Relaxed structures: In2B3N5

In In2B3N5 at 0.5 GPa, every N atom was replaced by P, As or Sb. Each began in the structure of In2B3N5, and the atoms and the lattice relaxed at 0.5 GPa within its symmetry.

In2B3P5 (Fmm2), at 0.5 GPa, relaxed in rev-vdW-DF2 (VASP):
{"group": "Fmm2", "cell": {"a": 6.687, "b": 17.956, "c": 6.272}, "sites": [["B", "4a", 0, 0, 0.1856], ["B", "8c", 0, 0.1973, 0.2053], ["In", "8c", 0, 0.1132, 0.6963], ["P", "4a", 0, 0, 0.8982], ["P", "8c", 0, 0.0972, 0.3111], ["P", "8c", 0, 0.2239, 0.9122]]}

In2B3As5 (Fmm2), at 0.5 GPa, relaxed in rev-vdW-DF2 (VASP):
{"group": "Fmm2", "cell": {"a": 6.745, "b": 18.896, "c": 6.561}, "sites": [["As", "4a", 0, 0, 0.8934], ["As", "8c", 0, 0.097, 0.3134], ["As", "8c", 0, 0.2239, 0.9119], ["B", "4a", 0, 0, 0.1835], ["B", "8c", 0, 0.1969, 0.205], ["In", "8c", 0, 0.1137, 0.698]]}

In2B3Sb5 (Fmm2), at 0.5 GPa, relaxed in rev-vdW-DF2 (VASP):
{"group": "Fmm2", "cell": {"a": 6.117, "b": 20.708, "c": 7.554}, "sites": [["B", "4a", 0, 0, 0.8798], ["B", "8c", 0, 0.1852, 0.7874], ["In", "8c", 0, 0.1379, 0.295], ["Sb", "4a", 0, 0, 0.1702], ["Sb", "8c", 0, 0.0845, 0.6902], ["Sb", "8c", 0, 0.2464, 0.0357]]}
